Relaxed structures: In4GaAs4Bi

In In4GaAs4Bi, every As atom was replaced by N or P. Each began in the structure of In4GaAs4Bi, and the atoms and the lattice relaxed within its symmetry.

In4GaN4Bi (R3m), unstable to distortion according to a learned potential, relaxed in PBEsol (VASP):
{"group": "R3m", "cell": {"a": 3.492, "c": 51.895}, "sites": [["Bi", "3a", 0, 0, 0.2112], ["Ga", "3a", 0, 0, 0.8226], ["In", "3a", 0, 0, 0.0478], ["In", "3a", 0, 0, 0.2686], ["In", "3a", 0, 0, 0.437], ["In", "3a", 0, 0, 0.6585], ["N", "3a", 0, 0, 0.0065], ["N", "3a", 0, 0, 0.3958], ["N", "3a", 0, 0, 0.6171], ["N", "3a", 0, 0, 0.7849]]}

In4GaP4Bi (R3m), relaxed in r2SCAN (VASP):
{"group": "R3m", "cell": {"a": 4.234, "c": 51.87}, "sites": [["Bi", "3a", 0, 0, 0.1975], ["Ga", "3a", 0, 0, 0.8439], ["In", "3a", 0, 0, 0.0508], ["In", "3a", 0, 0, 0.2536], ["In", "3a", 0, 0, 0.4493], ["In", "3a", 0, 0, 0.6523], ["P", "3a", 0, 0, 0.0014], ["P", "3a", 0, 0, 0.3999], ["P", "3a", 0, 0, 0.6028], ["P", "3a", 0, 0, 0.7985]]}

In4GaP4Bi (R3m), relaxed in PBEsol (VASP):
{"group": "R3m", "cell": {"a": 4.217, "c": 51.672}, "sites": [["Bi", "3a", 0, 0, 0.1977], ["Ga", "3a", 0, 0, 0.8438], ["In", "3a", 0, 0, 0.0507], ["In", "3a", 0, 0, 0.2538], ["In", "3a", 0, 0, 0.4492], ["In", "3a", 0, 0, 0.6523], ["P", "3a", 0, 0, 0.0014], ["P", "3a", 0, 0, 0.3999], ["P", "3a", 0, 0, 0.6029], ["P", "3a", 0, 0, 0.7984]]}

In4GaP4Bi (R3m), held on the lattice of In4GaAs4Bi, relaxed in r2SCAN (VASP):
{"group": "R3m", "cell": {"a": 4.355, "c": 53.28}, "sites": [["Bi", "3a", 0, 0, 0.8028], ["Ga", "3a", 0, 0, 0.1564], ["In", "3a", 0, 0, 0.3476], ["In", "3a", 0, 0, 0.5508], ["In", "3a", 0, 0, 0.7462], ["In", "3a", 0, 0, 0.9492], ["P", "3a", 0, 0, 0.2015], ["P", "3a", 0, 0, 0.397], ["P", "3a", 0, 0, 0.6], ["P", "3a", 0, 0, 0.9985]]}

In4GaP4Bi (R3m), held on the lattice of In4GaAs4Bi, relaxed in PBEsol (VASP):
{"group": "R3m", "cell": {"a": 4.341, "c": 53.092}, "sites": [["Bi", "3a", 0, 0, 0.1974], ["Ga", "3a", 0, 0, 0.8435], ["In", "3a", 0, 0, 0.0508], ["In", "3a", 0, 0, 0.2541], ["In", "3a", 0, 0, 0.449], ["In", "3a", 0, 0, 0.6525], ["P", "3a", 0, 0, 0.0015], ["P", "3a", 0, 0, 0.3998], ["P", "3a", 0, 0, 0.6031], ["P", "3a", 0, 0, 0.7983]]}
